Relaxed structures: InGaPAs

The amount of Hf in InGaPAs was varied, by putting it in place of one In atom (next to 3 As and 1 P) in cells of 32 and 16 atoms. In each cell the atoms and the lattice relaxed.

Hf substituting for In (next to 3 As and 1 P) in InGaPAs (Cm), 12.5% Hf, spin-polarized, relaxed in PBEsol:
32
Lattice="-6.7134 -6.0757 -0.0166 -5.5101 2.0254 -7.0482 7.9156 -2.0237 -7.0134" pbc="T T T"
In -1.233 -4.053 -12.388
As -0.711 -1.992 -10.883
In -4.834 -4.047 -10.481
In 1.869 -2.02 -10.463
P -4.196 -6.075 -9.097
P 2.519 -4.041 -9.072
P -4.205 -2.023 -9.088
Ga -1.85 -6.079 -8.723
Ga -8.582 -4.058 -8.688
Ga -1.865 -2.022 -8.723
P -1.173 -4.049 -7.592
P -7.91 -2.023 -7.598
P 5.532 -2.015 -7.57
P -1.186 -0.011 -7.596
Ga -5.582 -2.009 -7.157
Ga 1.167 -4.051 -7.13
Ga 1.139 -0.011 -7.149
As -4.995 -4.05 -5.887
As 1.701 -2.019 -5.853
As -5.009 -0.001 -5.863
As 1.707 -6.078 -5.848
Hf -2.455 -4.049 -5.419
In 4.273 -1.967 -5.358
In -2.432 -0.053 -5.376
As -8.595 -4.082 -3.868
As -1.929 -5.979 -3.822
As -1.928 -2.116 -3.827
In -6.01 -4.055 -3.437
In 0.678 -2.027 -3.432
P -5.403 -6.084 -2.048
Ga -3.069 -2.016 -1.641
Ga -0.055 -0.003 -0.094

Hf substituting for In (next to 3 As and 1 P) in InGaPAs (Cm), 25% Hf, relaxed in PBEsol:
16
Lattice="6.7119 2.0333 0.0091 0.0032 8.1224 -0.0036 -1.2082 4.0576 7.0085" pbc="T T T"
As 0.506 6.1 1.133
As 0.514 2.032 1.173
Hf 3.032 6.083 1.641
In 3.09 2.028 1.683
As 3.575 4.125 3.202
As 3.596 8.047 3.184
In -0.5 6.081 3.578
In -0.528 10.159 3.576
P 0.108 8.123 4.948
P 0.11 4.057 4.974
Ga 2.445 8.123 5.373
Ga 2.447 12.18 5.395
P 3.114 6.098 6.461
P 3.121 10.146 6.502
Ga 5.436 6.122 6.898
Ga 5.462 10.132 6.895
